Orthorhombic Fe5Sn2As from first principles

The starting structure is that of Rh5Ga2As (Pbam), with Rh replaced by Fe, and Ga replaced by Sn.

Method
VASP relaxed the atoms and the lattice in PBE, with PBE PAW potentials (Fe_pv, As, Sn_d), a 520 eV cutoff, Gaussian smearing of 0.1 eV and 5×3×6 k-points along the computed cell's own vectors. The spins are collinear and spin–orbit coupling is left out, so no moment has an orbital part. An atom's moment is the part within a sphere round it, so the atoms' moments needn't add up to the cell's. In a test, such moments on V to Ni lay typically 0.2 to 0.4 μB from measured ordered moments. In a test, a search of spin orders like the one below ended with antiparallel spins for three in four known antiferromagnets, and with parallel ones for seven in eight ferromagnets.

Computing times, on virtual CPUs of a shared Intel Xeon server
Method | k-points | Work | Runs | Total CPU time
PBE (VASP) | 5×3×6 | 1 cell of 16 atoms, relaxed | 6 | 6.9 h
A total includes any relaxation, mostly from another method's geometry, and further runs for band edges, spin states, other properties or references, whose cells and meshes can differ.

The PBE formation energy is against the pure elements, each relaxed by the same method, and has no fitted corrections. In a test on known compounds, such values lay typically 0.05 eV per atom from measured enthalpies, and over 0.18 in one case of ten.

Results
Net spin moment of the 16-atom cell: PBE gives 20.90 μB
Formation energy: PBE gives 0.155 eV/atom
Volume: PBE gives 14.41 Å³ per atom

In PBE the state given has parallel spins, and no gap or one of under 0.1 eV. Its spins started with sizes of 3 μB on Fe. The crystal was first relaxed from a start with parallel spins, and two other patterns of signs were then tried at that geometry. The first state is the one given. The nearest other had antiparallel spins that don't cancel, with a net moment of 15.92 μB for this cell, and lay 37 meV per atom of Fe above it. An order that wasn't tried may lie lower. The relaxation kept the symmetry of the atoms and their starting spins. Any distortions of under 0.02 Å were then averaged out.

As the formation energy is positive, the crystal is unstable against its elements in this method.

Structure
The crystal is orthorhombic (Pbam). Its 16-atom cell in fractional coordinates:
a, b, c = 5.293, 10.261, 4.245 Å; α, β, γ = 90°, 90°, 90°
Fe 0.3544 0.9083 0.5
Fe 0.6456 0.0917 0.5
Fe 0.8544 0.5917 0.5
Fe 0.1456 0.4083 0.5
Fe 0.9009 0.2514 0
Fe 0.0991 0.7486 0
Fe 0.4009 0.2486 0
Fe 0.5991 0.7514 0
Fe 0.5 0.5 0
Fe 0 0 0
As 0 0.5 0
As 0.5 0 0
Sn 0.3617 0.649 0.5
Sn 0.6383 0.351 0.5
Sn 0.1383 0.149 0.5
Sn 0.8617 0.851 0.5

Spin moments in μB, in the same order of atoms:
PBE: 1.92 1.92 1.92 1.92 2.39 2.39 2.39 2.39 2.31 2.31 −0.07 −0.07 −0.12 −0.12 −0.12 −0.12